Relaxed structures: SrZnSi

In SrZnSi, every Zn atom was replaced by Cd or Hg. Each began in the structure of SrZnSi, and the atoms and the lattice relaxed within its symmetry.

SrZnSi (P63/mmc), relaxed in vdW-DF-cx (VASP):
{"group": "P6_3/mmc", "cell": {"a": 4.265, "c": 8.876}, "sites": [["Si", "2d", "1/3", "2/3", 0.75], ["Sr", "2a", 0, 0, 0], ["Zn", "2c", "1/3", "2/3", 0.25]]}

SrZnSi (P63/mmc), relaxed in BEEF-vdW (VASP):
{"group": "P6_3/mmc", "cell": {"a": 4.329, "c": 9.017}, "sites": [["Si", "2d", "1/3", "2/3", 0.75], ["Sr", "2a", 0, 0, 0], ["Zn", "2c", "1/3", "2/3", 0.25]]}

SrZnSi (P63/mmc), relaxed in SCAN (GPAW):
{"group": "P6_3/mmc", "cell": {"a": 4.253, "c": 9.06}, "sites": [["Si", "2d", "1/3", "2/3", 0.75], ["Sr", "2a", 0, 0, 0], ["Zn", "2c", "1/3", "2/3", 0.25]]}

SrZnSi (P63/mmc), relaxed in rev-vdW-DF2 (CP2K):
{"group": "P6_3/mmc", "cell": {"a": 4.296, "c": 8.938}, "sites": [["Si", "2d", "1/3", "2/3", 0.75], ["Sr", "2a", 0, 0, 0], ["Zn", "2c", "1/3", "2/3", 0.25]]}

SrCdSi (P63/mmc), relaxed in BEEF-vdW (VASP):
{"group": "P6_3/mmc", "cell": {"a": 4.617, "c": 8.849}, "sites": [["Cd", "2c", "1/3", "2/3", 0.25], ["Si", "2d", "1/3", "2/3", 0.75], ["Sr", "2a", 0, 0, 0]]}

SrCdSi (P63/mmc), relaxed in SCAN (GPAW):
{"group": "P6_3/mmc", "cell": {"a": 4.524, "c": 8.884}, "sites": [["Cd", "2c", "1/3", "2/3", 0.25], ["Si", "2d", "1/3", "2/3", 0.75], ["Sr", "2a", 0, 0, 0]]}

SrHgSi (P63/mmc), relaxed in PBEsol (our DFT code):
{"group": "P6_3/mmc", "cell": {"a": 4.449, "c": 8.895}, "sites": [["Hg", "2c", "1/3", "2/3", 0.25], ["Si", "2d", "1/3", "2/3", 0.75], ["Sr", "2a", 0, 0, 0]]}

SrHgSi (P63/mmc), relaxed in vdW-DF-cx (VASP):
{"group": "P6_3/mmc", "cell": {"a": 4.493, "c": 8.786}, "sites": [["Hg", "2c", "1/3", "2/3", 0.25], ["Si", "2d", "1/3", "2/3", 0.75], ["Sr", "2a", 0, 0, 0]]}

SrHgSi (P63/mmc), relaxed in BEEF-vdW (VASP):
{"group": "P6_3/mmc", "cell": {"a": 4.599, "c": 8.944}, "sites": [["Hg", "2c", "1/3", "2/3", 0.25], ["Si", "2d", "1/3", "2/3", 0.75], ["Sr", "2a", 0, 0, 0]]}

SrHgSi (P63/mmc), relaxed in SCAN (GPAW):
{"group": "P6_3/mmc", "cell": {"a": 4.446, "c": 9.088}, "sites": [["Hg", "2c", "1/3", "2/3", 0.25], ["Si", "2d", "1/3", "2/3", 0.75], ["Sr", "2a", 0, 0, 0]]}

SrHgSi (P63/mmc), relaxed in HSE12s (our DFT code):
{"group": "P6_3/mmc", "cell": {"a": 4.508, "c": 8.985}, "sites": [["Hg", "2c", "1/3", "2/3", 0.25], ["Si", "2d", "1/3", "2/3", 0.75], ["Sr", "2a", 0, 0, 0]]}

SrHgSi (P63/mmc), relaxed in HSE06 (our DFT code):
{"group": "P6_3/mmc", "cell": {"a": 4.505, "c": 8.979}, "sites": [["Hg", "2c", "1/3", "2/3", 0.25], ["Si", "2d", "1/3", "2/3", 0.75], ["Sr", "2a", 0, 0, 0]]}

SrHgSi (P63/mmc), relaxed in rev-vdW-DF2 (CP2K):
{"group": "P6_3/mmc", "cell": {"a": 4.535, "c": 8.869}, "sites": [["Hg", "2c", "1/3", "2/3", 0.25], ["Si", "2d", "1/3", "2/3", 0.75], ["Sr", "2a", 0, 0, 0]]}

SrCdSi (P63/mmc), held on the lattice of SrZnSi, relaxed in r2SCAN (our DFT code):
{"group": "P6_3/mmc", "cell": {"a": 4.271, "c": 9.051}, "sites": [["Cd", "2c", "1/3", "2/3", 0.25], ["Si", "2d", "1/3", "2/3", 0.75], ["Sr", "2a", 0, 0, 0]]}

SrCdSi (P63/mmc), held on the lattice of SrZnSi, relaxed in PBEsol (our DFT code):
{"group": "P6_3/mmc", "cell": {"a": 4.237, "c": 8.915}, "sites": [["Cd", "2c", "1/3", "2/3", 0.25], ["Si", "2d", "1/3", "2/3", 0.75], ["Sr", "2a", 0, 0, 0]]}

SrCdSi (P63/mmc), held on the lattice of SrZnSi, relaxed in BEEF-vdW (VASP):
{"group": "P6_3/mmc", "cell": {"a": 4.329, "c": 9.017}, "sites": [["Cd", "2c", "1/3", "2/3", 0.25], ["Si", "2d", "1/3", "2/3", 0.75], ["Sr", "2a", 0, 0, 0]]}

SrCdSi (P63/mmc), held on the lattice of SrZnSi, relaxed in SCAN (GPAW):
{"group": "P6_3/mmc", "cell": {"a": 4.253, "c": 9.06}, "sites": [["Cd", "2c", "1/3", "2/3", 0.25], ["Si", "2d", "1/3", "2/3", 0.75], ["Sr", "2a", 0, 0, 0]]}

SrCdSi (P63/mmc), held on the lattice of SrZnSi, relaxed in HSE06 (our DFT code):
{"group": "P6_3/mmc", "cell": {"a": 4.317, "c": 8.962}, "sites": [["Cd", "2c", "1/3", "2/3", 0.25], ["Si", "2d", "1/3", "2/3", 0.75], ["Sr", "2a", 0, 0, 0]]}
